Computed properties of Cs4SrCaMg2Bi4 (Ama2)

This crystal was modelled from Cs2SrMgBi2 (P-4m2) by replacing 50% of the Sr by Ca in an ordered pattern, then rearranging the Mg and Sr atoms into a pattern of space group Ama2.

VASP relaxed the cell in r2SCAN, with PBE PAW potentials (Mg, Ca_sv, Sr_sv, Cs_sv, Bi_d), a 450 eV cutoff, Gaussian smearing of 0.02 eV. A copy was also relaxed with PBEsol (VASP) and the machine-learned potential SevenNet-0.

Computing times, on virtual CPUs of a shared AMD EPYC server
Method | k-points | One run
r2SCAN (VASP) | 3×3×2 | not given
r2SCAN (GPAW) | 3×3×2 | 75 min on 8 CPUs
PBEsol (VASP) | 3×3×2 | not given
TASK (VASP) | 3×3×2 | not given
HSE06 (VASP) | 2×2×1 | not given
sX-LDA (VASP) | 2×2×1 | not given
SevenNet-0 | n/a | under 1 s on 1 CPU
One run is the wall time to compute the 24-atom cell from scratch, at fixed geometry with those k-points, plus any analysis of its bands, orbitals and charges, which differs between methods.

Spin-orbit coupling is left out of the properties listed below, though the crystal holds Bi.

Orthorhombic, Ama2 (No. 40), with a = 10.713 Å, b = 10.772 Å, c = 18.022 Å
Mg 4a (0, 0, 0.2480), 4b (1/4, 0.2461, 0.2501)
Sr 4a (0, 0, 0.7489)
Ca 4b (3/4, 0.2397, 0.2504)
Cs 8c (0.0054, 0.2478, 0.4286), 4b (1/4, 0.0001, 0.0719), 4b (1/4, 0.4886, 0.0694)
Bi 8c (0.0094, 0.2342, 0.1574), 4b (1/4, 0.4948, 0.3495), 4b (1/4, 0.0120, 0.3399)

Band gap (eV): r2SCAN gives 1.13, PBEsol gives 0.75
Formation energy (eV/atom): r2SCAN gives −0.753, PBEsol gives −0.617, SevenNet-0 gives −0.582
Volume per atom (Å³): r2SCAN gives 43.33, PBEsol gives 41.65, SevenNet-0 gives 44.52
Bulk modulus (GPa): SevenNet-0 gives 17

In r2SCAN the gap is indirect; the valence edge is mainly Bi p; the conduction edge is mainly Bi s and Cs s. TASK in the program VASP disagrees on the band gap, giving 2.48 eV.

At 0 K, SevenNet-0 finds no imaginary vibration at the zone centre. In r2SCAN another ordering, of space group Fmm2, lies 5 meV/atom lower.